Relaxed structures: BaPtZn3

One point defect at a time was put into BaPtZn3: Zn vacancy (5-fold site); Zn vacancy (4-fold site); Pt vacancy. The perfect cell has 25 atoms. Its lattice was held, and the atoms relaxed.

BaPtZn3 (I4mm), relaxed in r2SCAN:
{"group": "I4mm", "cell": {"a": 4.486, "c": 10.612}, "sites": [["Ba", "2a", 0, 0, 0.999], ["Pt", "2a", 0, 0, 0.3791], ["Zn", "2a", 0, 0, 0.6214], ["Zn", "4b", 0, 0.5, 0.2559]]}

BaPtZn3 (I4mm), relaxed in r2SCAN+SOC:
{"group": "I4mm", "cell": {"a": 4.494, "c": 10.568}, "sites": [["Ba", "2a", 0, 0, 0.9995], ["Pt", "2a", 0, 0, 0.3779], ["Zn", "2a", 0, 0, 0.6204], ["Zn", "4b", 0, 0.5, 0.2568]]}

A neutral Zn vacancy (5-fold site) in BaPtZn3 (I4mm), 25-atom cell, relaxed in r2SCAN:
{"group": "I4", "cell": {"a": 10.032, "c": 10.612}, "sites": [["Ba", "2a", 0, 0, 0.194], ["Ba", "8c", 0.0848, 0.2823, 0.7048], ["Pt", "2a", 0, 0, 0.502], ["Pt", "8c", 0.0888, 0.2968, 0.0839], ["Zn", "4b", 0, 0.5, 0.46], ["Zn", "8c", 0.0915, 0.2999, 0.3211], ["Zn", "8c", 0.1127, 0.7812, 0.4513], ["Zn", "8c", 0.1186, 0.7794, 0.9689]]}

A neutral Zn vacancy (5-fold site) in BaPtZn3 (I4mm), 25-atom cell, relaxed in PBEsol:
{"group": "I4", "cell": {"a": 9.837, "c": 10.663}, "sites": [["Ba", "2a", 0, 0, 0.2107], ["Ba", "8c", 0.0927, 0.2858, 0.6953], ["Pt", "2a", 0, 0, 0.5022], ["Pt", "8c", 0.0869, 0.2963, 0.0916], ["Zn", "4b", 0, 0.5, 0.4594], ["Zn", "8c", 0.1011, 0.3054, 0.3271], ["Zn", "8c", 0.1059, 0.8067, 0.9618], ["Zn", "8c", 0.1119, 0.774, 0.4503]]}

A neutral Zn vacancy (5-fold site) in BaPtZn3 (I4mm), 25-atom cell, relaxed in r2SCAN+SOC:
{"group": "I4", "cell": {"a": 10.049, "c": 10.568}, "sites": [["Ba", "2a", 0, 0, 0.191], ["Ba", "8c", 0.0841, 0.2819, 0.7061], ["Pt", "2a", 0, 0, 0.5002], ["Pt", "8c", 0.089, 0.2969, 0.0824], ["Zn", "4b", 0, 0.5, 0.4609], ["Zn", "8c", 0.0905, 0.2988, 0.3197], ["Zn", "8c", 0.1126, 0.782, 0.4522], ["Zn", "8c", 0.1203, 0.776, 0.9703]]}

A neutral Zn vacancy (4-fold site) in BaPtZn3 (I4mm), 25-atom cell, relaxed in r2SCAN:
24
Lattice="-6.7296 -2.2432 5.3059 2.2432 -6.7296 5.3059 6.7296 2.2432 5.3059" pbc="T T T"
Zn -0.228 -2.279 2.767
Zn 2.215 0.257 2.768
Pt 0 0 4.041
Ba 2.318 -2.199 5.026
Ba -2.265 -2.323 5.554
Zn 4.465 -4.383 6.416
Zn 4.507 -0.103 6.416
Zn 0 0 6.593
Zn -4.722 -4.484 6.725
Zn 0.235 -4.489 6.725
Zn 0.217 -2.183 8.014
Zn 4.486 -2.243 7.99
Zn 2.344 -0.233 7.976
Zn 0.029 -6.987 8.073
Zn 2.471 -4.451 8.073
Pt -2.315 -6.959 9.174
Pt -2.171 -2.014 9.174
Pt 2.349 -2.295 9.51
Pt 6.623 -2.192 9.51
Ba -0.074 -4.531 10.332
Ba 0 0 10.589
Ba 4.508 -4.407 10.86
Zn -0.101 -6.496 13.282
Zn 2.026 -4.546 13.32

A neutral Zn vacancy (4-fold site) in BaPtZn3 (I4mm), 25-atom cell, relaxed in PBEsol:
24
Lattice="-6.5989 -2.1996 5.3314 2.1996 -6.5989 5.3314 6.5989 2.1996 5.3314" pbc="T T T"
Zn -0.218 -2.249 2.775
Zn 2.177 0.244 2.755
Pt 0 0 4.084
Ba 2.257 -2.155 5.057
Ba -2.213 -2.256 5.551
Zn 4.372 -4.293 6.425
Zn 4.427 -0.106 6.425
Zn 0 0 6.631
Zn -4.595 -4.37 6.783
Zn 0.196 -4.429 6.783
Zn 4.399 -2.2 8.029
Zn 2.307 -0.22 8.011
Zn 0.022 -6.843 8.086
Zn 2.418 -4.35 8.106
Zn 0.23 -2.152 8.052
Pt -2.285 -6.785 9.223
Pt -2.114 -2.014 9.223
Pt 2.314 -2.24 9.599
Pt 6.484 -2.159 9.599
Ba -0.057 -4.444 10.388
Ba 0 0 10.625
Ba 4.413 -4.343 10.882
Zn -0.107 -6.379 13.342
Zn 1.969 -4.447 13.383

A neutral Zn vacancy (4-fold site) in BaPtZn3 (I4mm), 25-atom cell, relaxed in r2SCAN+SOC:
24
Lattice="-6.7409 -2.247 5.2842 2.247 -6.7409 5.2842 6.7409 2.247 5.2842" pbc="T T T"
Zn -0.224 -2.281 2.76
Zn 2.223 0.26 2.769
Pt 0 0 4.01
Ba 2.324 -2.203 5.01
Ba -2.269 -2.33 5.531
Zn 4.474 -4.394 6.386
Zn 4.514 -0.1 6.386
Zn 0 0 6.554
Zn -4.73 -4.503 6.686
Zn 0.236 -4.485 6.686
Zn 2.471 -4.46 8.044
Zn 0.208 -2.181 7.991
Zn 4.494 -2.247 7.966
Zn 2.342 -0.229 7.951
Zn 0.024 -7.001 8.053
Pt -2.319 -6.968 9.131
Pt -2.174 -2.02 9.131
Pt 2.35 -2.3 9.458
Pt 6.638 -2.194 9.458
Ba -0.077 -4.538 10.294
Ba 0 0 10.557
Ba 4.516 -4.411 10.815
Zn -0.095 -6.511 13.235
Zn 2.039 -4.559 13.275

A neutral Pt vacancy in BaPtZn3 (I4mm), 25-atom cell, relaxed in r2SCAN:
{"group": "I4", "cell": {"a": 10.032, "c": 10.612}, "sites": [["Ba", "2a", 0, 0, 0.417], ["Ba", "8c", 0.0892, 0.2905, 0.8883], ["Pt", "8c", 0.0859, 0.2969, 0.2882], ["Zn", "2a", 0, 0, 0.0514], ["Zn", "4b", 0, 0.5, 0.1547], ["Zn", "8c", 0.0974, 0.2995, 0.527], ["Zn", "8c", 0.1083, 0.7995, 0.1586], ["Zn", "8c", 0.1213, 0.761, 0.6372]]}

A neutral Pt vacancy in BaPtZn3 (I4mm), 25-atom cell, relaxed in PBEsol:
{"group": "I4", "cell": {"a": 9.837, "c": 10.663}, "sites": [["Ba", "2a", 0, 0, 0.3852], ["Ba", "8c", 0.0965, 0.2957, 0.903], ["Pt", "8c", 0.1119, 0.305, 0.2769], ["Zn", "2a", 0, 0, 0.0559], ["Zn", "4b", 0, 0.5, 0.1548], ["Zn", "8c", 0.094, 0.2974, 0.5155], ["Zn", "8c", 0.0943, 0.8172, 0.6518], ["Zn", "8c", 0.1024, 0.7808, 0.1589]]}

A neutral Pt vacancy in BaPtZn3 (I4mm), 25-atom cell, relaxed in r2SCAN+SOC:
{"group": "I4", "cell": {"a": 10.049, "c": 10.568}, "sites": [["Ba", "2a", 0, 0, 0.4161], ["Ba", "8c", 0.0887, 0.2901, 0.889], ["Pt", "8c", 0.0856, 0.2972, 0.2868], ["Zn", "2a", 0, 0, 0.0541], ["Zn", "4b", 0, 0.5, 0.1554], ["Zn", "8c", 0.0968, 0.299, 0.5258], ["Zn", "8c", 0.1095, 0.7982, 0.1595], ["Zn", "8c", 0.1213, 0.7621, 0.6374]]}
